Relaxed structures: Cs2NaCrF6

Films of Cs2NaCrF6 with (110) faces were cut to different thicknesses. Each has the bulk's composition, and bare surfaces. Indices refer to the conventional cell of the ordered crystal (Fm-3m). The in-plane lattice was held at the bulk's, and all atoms relaxed.

The (110) surface of Cs2NaCrF6 (Fm-3m), 6.1 Å film, spin-polarized, relaxed in HSE06:
20
Lattice="6.1947 0 0 0 8.7606 0 0 0 18.7854" pbc="T T F"
F 1.728 0 6.717
F 4.467 0 6.717
Cs 0 2.103 7.61
Cs 0 6.658 7.61
Cr 3.097 0 7.986
F 3.097 1.966 8.024
F 3.097 6.794 8.024
Na 3.097 4.38 8.19
F 1.755 0 9.402
F 4.44 0 9.402
F 1.342 4.38 9.383
F 4.852 4.38 9.383
Na 0 0 10.596
F 0 2.414 10.761
Cr 0 4.38 10.8
F 0 6.347 10.761
Cs 3.097 2.277 11.175
Cs 3.097 6.483 11.175
F 1.369 4.38 12.069
F 4.825 4.38 12.069

The (110) surface of Cs2NaCrF6 (Fm-3m), 6.1 Å film, spin-polarized, relaxed in PBEsol:
20
Lattice="6.1125 0 0 0 8.6444 0 0 0 18.7854" pbc="T T F"
F 1.694 0 6.71
F 4.418 0 6.71
Cs 0 2.051 7.706
Cs 0 6.594 7.706
Cr 3.056 0 7.978
F 3.056 1.961 8.015
F 3.056 6.684 8.015
Na 3.056 4.322 8.122
F 1.71 0 9.393
F 4.402 0 9.393
F 1.346 4.322 9.392
F 4.767 4.322 9.392
Na 0 0 10.664
F 0 2.362 10.77
Cr 0 4.322 10.808
F 0 6.283 10.77
Cs 3.056 2.271 11.08
Cs 3.056 6.373 11.08
F 1.362 4.322 12.076
F 4.75 4.322 12.076

The (110) surface of Cs2NaCrF6 (Fm-3m), 6.1 Å film, spin-polarized, relaxed in r2SCAN:
20
Lattice="6.1361 0 0 0 8.6777 0 0 0 18.7854" pbc="T T F"
F 1.705 0 6.694
F 4.431 0 6.694
Cs 0 2.089 7.664
Cs 0 6.589 7.664
Cr 3.068 0 7.967
F 3.068 1.969 8.014
F 3.068 6.708 8.014
Na 3.068 4.339 8.151
F 1.717 0 9.382
F 4.419 0 9.382
F 1.351 4.339 9.404
F 4.785 4.339 9.404
Na 0 0 10.634
F 0 2.369 10.771
Cr 0 4.339 10.819
F 0 6.308 10.771
Cs 3.068 2.25 11.121
Cs 3.068 6.428 11.121
F 1.363 4.339 12.091
F 4.773 4.339 12.091

The (110) surface of Cs2NaCrF6 (Fm-3m), 6.1 Å film, spin-polarized, relaxed in r2SCAN+rVV10:
20
Lattice="6.0878 0 0 0 8.6095 0 0 0 18.7854" pbc="T T F"
F 1.683 0 6.687
F 4.404 0 6.687
Cs 0 2.079 7.688
Cs 0 6.531 7.688
Cr 3.044 0 7.958
F 3.044 1.966 8.009
F 3.044 6.643 8.009
Na 3.044 4.305 8.132
F 1.693 0 9.371
F 4.395 0 9.371
F 1.351 4.305 9.415
F 4.737 4.305 9.415
Na 0 0 10.653
F 0 2.338 10.776
Cr 0 4.305 10.827
F 0 6.271 10.776
Cs 3.044 2.226 11.097
Cs 3.044 6.383 11.097
F 1.361 4.305 12.099
F 4.727 4.305 12.099

The (110) surface of Cs2NaCrF6 (Fm-3m), 9.2 Å film, spin-polarized, relaxed in HSE06:
30
Lattice="6.1947 0 0 0 8.7606 0 0 0 21.842" pbc="T T F"
F 1.733 0 6.58
F 4.462 0 6.58
Cs 0 2.046 7.605
Cs 0 6.714 7.605
Cr 3.097 0 7.848
F 3.097 1.978 7.894
F 3.097 6.782 7.894
Na 3.097 4.38 8.249
F 1.7 0 9.233
F 4.495 0 9.233
F 1.34 4.38 9.534
F 4.855 4.38 9.534
Na 0 0 10.921
Cs 3.097 2.1 10.921
F 0 2.462 10.921
Cr 0 4.38 10.921
F 0 6.298 10.921
Cs 3.097 6.661 10.921
F 1.34 4.38 12.308
F 4.855 4.38 12.308
F 1.7 0 12.609
F 4.495 0 12.609
Na 3.097 4.38 13.593
F 3.097 1.978 13.948
F 3.097 6.782 13.948
Cr 3.097 0 13.994
Cs 0 2.046 14.237
Cs 0 6.714 14.237
F 1.733 0 15.262
F 4.462 0 15.262

The (110) surface of Cs2NaCrF6 (Fm-3m), 9.2 Å film, spin-polarized, relaxed in PBEsol:
30
Lattice="6.1125 0 0 0 8.6444 0 0 0 21.842" pbc="T T F"
F 1.695 0 6.615
F 4.417 0 6.615
Cs 0 2.01 7.704
Cs 0 6.635 7.704
Cr 3.056 0 7.88
F 3.056 1.97 7.92
F 3.056 6.674 7.92
Na 3.056 4.322 8.216
F 1.659 0 9.265
F 4.453 0 9.265
F 1.331 4.322 9.536
F 4.781 4.322 9.536
Na 0 0 10.921
Cs 3.056 2.083 10.921
F 0 2.406 10.921
Cr 0 4.322 10.921
F 0 6.238 10.921
Cs 3.056 6.561 10.921
F 1.331 4.322 12.306
F 4.781 4.322 12.306
F 1.659 0 12.577
F 4.453 0 12.577
Na 3.056 4.322 13.626
F 3.056 1.97 13.922
F 3.056 6.674 13.922
Cr 3.056 0 13.962
Cs 0 2.01 14.138
Cs 0 6.635 14.138
F 1.695 0 15.227
F 4.417 0 15.227

The (110) surface of Cs2NaCrF6 (Fm-3m), 9.2 Å film, spin-polarized, relaxed in r2SCAN:
30
Lattice="6.1361 0 0 0 8.6777 0 0 0 21.842" pbc="T T F"
F 1.706 0 6.598
F 4.43 0 6.598
Cs 0 2.045 7.674
Cs 0 6.632 7.674
Cr 3.068 0 7.868
F 3.068 1.98 7.912
F 3.068 6.698 7.912
Na 3.068 4.339 8.219
F 1.666 0 9.256
F 4.47 0 9.256
F 1.338 4.339 9.533
F 4.798 4.339 9.533
Na 0 0 10.921
Cs 3.068 2.096 10.921
F 0 2.417 10.921
Cr 0 4.339 10.921
F 0 6.261 10.921
Cs 3.068 6.582 10.921
F 1.338 4.339 12.309
F 4.798 4.339 12.309
F 1.666 0 12.586
F 4.47 0 12.586
Na 3.068 4.339 13.623
F 3.068 1.98 13.93
F 3.068 6.698 13.93
Cr 3.068 0 13.974
Cs 0 2.045 14.168
Cs 0 6.632 14.168
F 1.706 0 15.244
F 4.43 0 15.244

The (110) surface of Cs2NaCrF6 (Fm-3m), 9.2 Å film, spin-polarized, relaxed in r2SCAN+rVV10:
30
Lattice="6.0878 0 0 0 8.6095 0 0 0 21.842" pbc="T T F"
F 1.684 0 6.615
F 4.404 0 6.615
Cs 0 2.041 7.711
Cs 0 6.569 7.711
Cr 3.044 0 7.882
F 3.044 1.976 7.925
F 3.044 6.633 7.925
Na 3.044 4.305 8.204
F 1.645 0 9.27
F 4.442 0 9.27
F 1.335 4.305 9.535
F 4.753 4.305 9.535
Na 0 0 10.921
Cs 3.044 2.085 10.921
F 0 2.385 10.921
Cr 0 4.305 10.921
F 0 6.224 10.921
Cs 3.044 6.525 10.921
F 1.335 4.305 12.307
F 4.753 4.305 12.307
F 1.645 0 12.572
F 4.442 0 12.572
Na 3.044 4.305 13.638
F 3.044 1.976 13.917
F 3.044 6.633 13.917
Cr 3.044 0 13.96
Cs 0 2.041 14.131
Cs 0 6.569 14.131
F 1.684 0 15.227
F 4.404 0 15.227

The (110) surface of Cs2NaCrF6 (Fm-3m), 12.2 Å film, spin-polarized, relaxed in HSE06:
40
Lattice="6.1947 0 0 0 8.7606 0 0 0 24.8986" pbc="T T F"
F 1.735 0 6.595
F 4.459 0 6.595
Cs 0 2.052 7.581
Cs 0 6.709 7.581
Cr 3.097 0 7.868
F 3.097 1.974 7.907
F 3.097 6.786 7.907
Na 3.097 4.38 8.189
F 1.704 0 9.257
F 4.491 0 9.257
F 1.336 4.38 9.439
F 4.859 4.38 9.439
Na 0 0 10.846
F 0 2.454 10.821
Cr 0 4.38 10.826
F 0 6.306 10.821
Cs 3.097 2.143 10.952
Cs 3.097 6.617 10.952
F 1.365 4.38 12.187
F 4.83 4.38 12.187
F 1.733 0 12.712
F 4.462 0 12.712
Cs 0 2.237 13.947
Cs 0 6.524 13.947
Cr 3.097 0 14.073
F 3.097 1.926 14.078
Na 3.097 4.38 14.053
F 3.097 6.835 14.078
F 1.762 0 15.46
F 4.433 0 15.46
F 1.393 4.38 15.642
F 4.801 4.38 15.642
Na 0 0 16.709
F 0 2.406 16.992
Cr 0 4.38 17.031
F 0 6.355 16.992
Cs 3.097 2.328 17.317
Cs 3.097 6.432 17.317
F 1.362 4.38 18.304
F 4.833 4.38 18.304

The (110) surface of Cs2NaCrF6 (Fm-3m), 12.2 Å film, spin-polarized, relaxed in PBEsol:
40
Lattice="6.1125 0 0 0 8.6444 0 0 0 24.8986" pbc="T T F"
F 1.699 0 6.645
F 4.413 0 6.645
Cs 0 2.01 7.709
Cs 0 6.635 7.709
Cr 3.056 0 7.916
F 3.056 1.967 7.951
F 3.056 6.677 7.951
Na 3.056 4.322 8.182
F 1.663 0 9.305
F 4.45 0 9.305
F 1.33 4.322 9.48
F 4.783 4.322 9.48
Na 0 0 10.919
F 0 2.401 10.86
Cr 0 4.322 10.865
F 0 6.244 10.86
Cs 3.056 2.119 10.954
Cs 3.056 6.525 10.954
F 1.363 4.322 12.222
F 4.749 4.322 12.222
F 1.693 0 12.677
F 4.42 0 12.677
Cs 0 2.203 13.945
Cs 0 6.441 13.945
Cr 3.056 0 14.034
F 3.056 1.922 14.038
Na 3.056 4.322 13.98
F 3.056 6.723 14.038
F 1.726 0 15.419
F 4.386 0 15.419
F 1.394 4.322 15.594
F 4.719 4.322 15.594
Na 0 0 16.717
F 0 2.355 16.947
F 0 6.29 16.947
Cr 0 4.322 16.982
Cs 3.056 2.313 17.189
Cs 3.056 6.332 17.189
F 1.357 4.322 18.253
F 4.755 4.322 18.253

The (110) surface of Cs2NaCrF6 (Fm-3m), 12.2 Å film, spin-polarized, relaxed in r2SCAN:
40
Lattice="6.1361 0 0 0 8.6777 0 0 0 24.8986" pbc="T T F"
F 1.711 0 6.621
F 4.425 0 6.621
Cs 0 2.047 7.662
Cs 0 6.631 7.662
Cr 3.068 0 7.897
F 3.068 1.977 7.936
F 3.068 6.701 7.936
Na 3.068 4.339 8.182
F 1.669 0 9.287
F 4.467 0 9.287
F 1.337 4.339 9.471
F 4.8 4.339 9.471
F 0 2.411 10.848
F 0 6.267 10.848
Na 0 0 10.894
Cr 0 4.339 10.858
Cs 3.068 2.13 10.953
Cs 3.068 6.548 10.953
F 1.367 4.339 12.22
F 4.769 4.339 12.22
F 1.701 0 12.679
F 4.435 0 12.679
Cs 0 2.209 13.945
Cs 0 6.469 13.945
Cr 3.068 0 14.04
Na 3.068 4.339 14.005
F 3.068 1.928 14.051
F 3.068 6.749 14.051
F 1.732 0 15.428
F 4.405 0 15.428
F 1.399 4.339 15.611
F 4.737 4.339 15.611
Na 0 0 16.717
F 0 2.362 16.963
Cr 0 4.339 17.002
F 0 6.316 16.963
Cs 3.068 2.292 17.236
Cs 3.068 6.386 17.236
F 1.357 4.339 18.278
F 4.779 4.339 18.278

The (110) surface of Cs2NaCrF6 (Fm-3m), 12.2 Å film, spin-polarized, relaxed in r2SCAN+rVV10:
40
Lattice="6.0878 0 0 0 8.6095 0 0 0 24.8986" pbc="T T F"
F 1.688 0 6.648
F 4.4 0 6.648
Cs 0 2.04 7.711
Cs 0 6.569 7.711
Cr 3.044 0 7.922
F 3.044 1.973 7.96
F 3.044 6.637 7.96
Na 3.044 4.305 8.183
F 1.648 0 9.311
F 4.439 0 9.311
F 1.334 4.305 9.495
F 4.754 4.305 9.495
Na 0 0 10.922
F 0 2.38 10.867
Cr 0 4.305 10.879
F 0 6.229 10.867
Cs 3.044 2.116 10.959
Cs 3.044 6.494 10.959
F 1.366 4.305 12.238
F 4.722 4.305 12.238
F 1.678 0 12.661
F 4.41 0 12.661
Cs 0 2.189 13.94
Cs 0 6.421 13.94
Cr 3.044 0 14.02
F 3.044 1.925 14.032
Na 3.044 4.305 13.977
F 3.044 6.685 14.032
F 1.71 0 15.404
F 4.378 0 15.404
F 1.395 4.305 15.587
F 4.692 4.305 15.587
Na 0 0 16.716
F 0 2.332 16.939
F 0 6.278 16.939
Cr 0 4.305 16.977
Cs 3.044 2.265 17.187
Cs 3.044 6.345 17.187
F 1.356 4.305 18.251
F 4.732 4.305 18.251
